Relaxed structures: La3RhAu

The outermost plane of La on both faces of a (110) film of La3RhAu was replaced by Y, Ce or Lu. The film has 30 atoms in its cell. They relaxed, at the in-plane lattice that an earlier step gave it.

A (110) film of La3RhAu, about 12 Å thick (on the ordered crystal's own axes), relaxed in PBEsol:
30
Lattice="10.5815 0 0 0 6.9306 0 0 0 23.6248" pbc="T T F"
La 5.778 5.753 6.758
La 10.094 5.753 6.758
Au 2.645 4.518 7.254
La 7.936 2.104 7.552
Rh 5.332 1.141 7.802
Rh 10.54 1.141 7.802
La 2.645 0.409 8.169
Au 7.936 4.881 8.752
La 0.642 3.519 9.369
La 4.649 3.519 9.369
La 5.94 0.004 10.361
La 9.932 0.004 10.361
Au 2.645 5.645 10.788
La 7.936 3.338 11.44
Rh 0 2.409 11.812
Rh 5.291 2.409 11.812
La 2.645 1.48 12.185
Au 7.936 6.103 12.836
La 0.65 4.813 13.264
La 4.641 4.813 13.264
La 5.933 1.298 14.256
La 9.939 1.298 14.256
Au 2.645 6.867 14.873
La 7.936 4.409 15.456
Rh 0.041 3.676 15.823
Rh 5.249 3.676 15.823
La 2.645 2.713 16.073
Au 7.936 0.299 16.371
La 0.488 5.995 16.867
La 4.803 5.995 16.867

A (110) film of La3RhAu, about 12 Å thick (on the ordered crystal's own axes), relaxed in r2SCAN:
30
Lattice="10.5815 0 0 0 6.9306 0 0 0 23.6248" pbc="T T F"
La 5.778 5.697 6.579
La 10.094 5.697 6.579
Au 2.645 4.377 7.118
La 7.936 2.065 7.321
Rh 5.342 1.081 7.634
Rh 10.53 1.081 7.634
La 2.645 0.334 8
Au 7.936 4.793 8.661
La 0.593 3.435 9.269
La 4.698 3.435 9.269
La 5.888 6.89 10.3
La 9.985 6.89 10.3
Au 2.645 5.647 10.74
La 7.936 3.349 11.437
Rh 0 2.409 11.812
Rh 5.291 2.409 11.812
La 2.645 1.468 12.187
Au 7.936 6.101 12.885
La 0.597 4.857 13.325
La 4.694 4.857 13.325
La 5.884 1.382 14.356
La 9.988 1.382 14.356
Au 2.645 0.024 14.964
La 7.936 4.483 15.625
Rh 0.052 3.736 15.991
Rh 5.239 3.736 15.991
La 2.645 2.752 16.304
Au 7.936 0.44 16.507
La 0.488 6.051 17.045
La 4.803 6.051 17.045

A (110) film of La3RhAu, about 12 Å thick (on the ordered crystal's own axes), with Y for the outermost La, relaxed in PBEsol:
30
Lattice="10.5815 0 0 0 6.9306 0 0 0 23.1086" pbc="T T F"
Y 5.851 5.69 6.642
Y 10.021 5.69 6.642
Au 2.645 4.487 6.966
La 7.936 2.007 7.256
Rh 5.338 1.154 7.637
Rh 10.535 1.154 7.637
La 2.645 0.378 7.844
Au 7.936 4.836 8.457
La 0.64 3.507 9.109
La 4.65 3.507 9.109
La 5.889 6.906 10.095
La 9.983 6.906 10.095
Au 2.645 5.672 10.506
La 7.936 3.335 11.162
Rh 0 2.409 11.554
Rh 5.291 2.409 11.554
La 2.645 1.482 11.947
Au 7.936 6.076 12.602
La 0.598 4.842 13.014
La 4.693 4.842 13.014
La 5.931 1.31 14
La 9.941 1.31 14
Au 2.645 6.911 14.652
La 7.936 4.44 15.265
Rh 0.047 3.663 15.472
Rh 5.244 3.663 15.472
La 2.645 2.81 15.853
Au 7.936 0.33 16.143
Y 0.561 6.058 16.467
Y 4.73 6.058 16.467

A (110) film of La3RhAu, about 12 Å thick (on the ordered crystal's own axes), with Y for the outermost La, relaxed in r2SCAN:
30
Lattice="10.5815 0 0 0 6.9306 0 0 0 23.1086" pbc="T T F"
Y 5.876 5.625 6.491
Y 9.996 5.625 6.491
Au 2.645 4.367 6.818
La 7.936 1.964 7.04
Rh 5.342 1.096 7.486
Rh 10.53 1.096 7.486
La 2.645 0.324 7.648
Au 7.936 4.755 8.368
La 0.611 3.431 9.015
La 4.68 3.431 9.015
La 5.846 6.874 10.035
La 10.026 6.874 10.035
Au 2.645 5.667 10.456
La 7.936 3.358 11.156
Rh 0 2.409 11.554
Rh 5.291 2.409 11.554
La 2.645 1.459 11.952
Au 7.936 6.081 12.653
La 0.556 4.874 13.074
La 4.735 4.874 13.074
La 5.902 1.386 14.093
La 9.971 1.386 14.093
Au 2.645 0.062 14.74
La 7.936 4.493 15.46
Rh 0.051 3.721 15.623
Rh 5.24 3.721 15.623
La 2.645 2.853 16.068
Au 7.936 0.45 16.291
Y 0.585 6.123 16.618
Y 4.705 6.123 16.618

A (110) film of La3RhAu, about 12 Å thick (on the ordered crystal's own axes), with Ce for the outermost La, spin-polarized, relaxed in PBEsol:
30
Lattice="10.5815 0 0 0 6.9306 0 0 0 23.1086" pbc="T T F"
Ce 5.814 5.791 6.612
Ce 10.059 5.791 6.612
Au 2.645 4.509 6.976
La 7.936 2.135 7.28
Rh 5.333 1.103 7.477
Rh 10.539 1.103 7.477
La 2.645 0.372 7.932
Au 7.936 4.896 8.537
La 0.641 3.548 9.089
La 4.65 3.548 9.089
La 5.953 0.023 10.115
La 9.92 0.023 10.115
Au 2.645 5.63 10.55
La 7.936 3.319 11.2
Rh 0 2.409 11.554
Rh 5.291 2.409 11.554
La 2.645 1.498 11.908
Au 7.936 6.118 12.559
La 0.662 4.794 12.994
La 4.629 4.794 12.994
La 5.932 1.269 14.02
La 9.941 1.269 14.02
Au 2.645 6.852 14.571
La 7.936 4.445 15.177
Rh 0.042 3.715 15.632
Rh 5.249 3.715 15.632
La 2.645 2.682 15.828
Au 7.936 0.308 16.133
Ce 0.523 5.956 16.496
Ce 4.768 5.956 16.496

A (110) film of La3RhAu, about 12 Å thick (on the ordered crystal's own axes), with Lu for the outermost La, relaxed in PBEsol:
30
Lattice="10.5815 0 0 0 6.9306 0 0 0 23.1086" pbc="T T F"
Lu 5.884 5.691 6.706
Lu 9.988 5.691 6.706
Au 2.645 4.44 6.97
La 7.936 1.957 7.247
Rh 5.345 1.134 7.64
Rh 10.527 1.134 7.64
La 2.645 0.352 7.818
Au 7.936 4.807 8.457
La 0.633 3.509 9.106
La 4.658 3.509 9.106
La 5.88 6.902 10.097
La 9.992 6.902 10.097
Au 2.645 5.675 10.497
La 7.936 3.332 11.173
Rh 0 2.409 11.554
Rh 5.291 2.409 11.554
La 2.645 1.485 11.936
Au 7.936 6.073 12.612
La 0.589 4.846 13.012
La 4.702 4.846 13.012
La 5.923 1.308 14.003
La 9.949 1.308 14.003
Au 2.645 0.01 14.651
La 7.936 4.465 15.291
Rh 0.054 3.683 15.468
Rh 5.236 3.683 15.468
La 2.645 2.86 15.861
Au 7.936 0.377 16.139
Lu 0.593 6.057 16.402
Lu 4.698 6.057 16.402

A (110) film of La3RhAu, about 12 Å thick (on the ordered crystal's own axes), with Lu for the outermost La, relaxed in r2SCAN:
30
Lattice="10.5815 0 0 0 6.9306 0 0 0 23.1086" pbc="T T F"
Lu 5.941 5.635 6.568
Lu 9.932 5.635 6.568
Au 2.645 4.308 6.814
La 7.936 1.927 7.018
Rh 5.353 1.067 7.496
Rh 10.519 1.067 7.496
La 2.645 0.289 7.611
Au 7.936 4.725 8.378
La 0.609 3.437 9.008
La 4.681 3.437 9.008
La 5.837 6.872 10.042
La 10.035 6.872 10.042
Au 2.645 5.668 10.443
La 7.936 3.36 11.17
Rh 0 2.409 11.554
Rh 5.291 2.409 11.554
La 2.645 1.457 11.939
Au 7.936 6.08 12.666
La 0.547 4.876 13.067
La 4.744 4.876 13.067
La 5.9 1.38 14.101
La 9.972 1.38 14.101
Au 2.645 0.092 14.731
La 7.936 4.528 15.498
Rh 0.062 3.75 15.613
Rh 5.229 3.75 15.613
La 2.645 2.89 16.091
Au 7.936 0.509 16.294
Lu 0.65 6.113 16.54
Lu 4.641 6.113 16.54
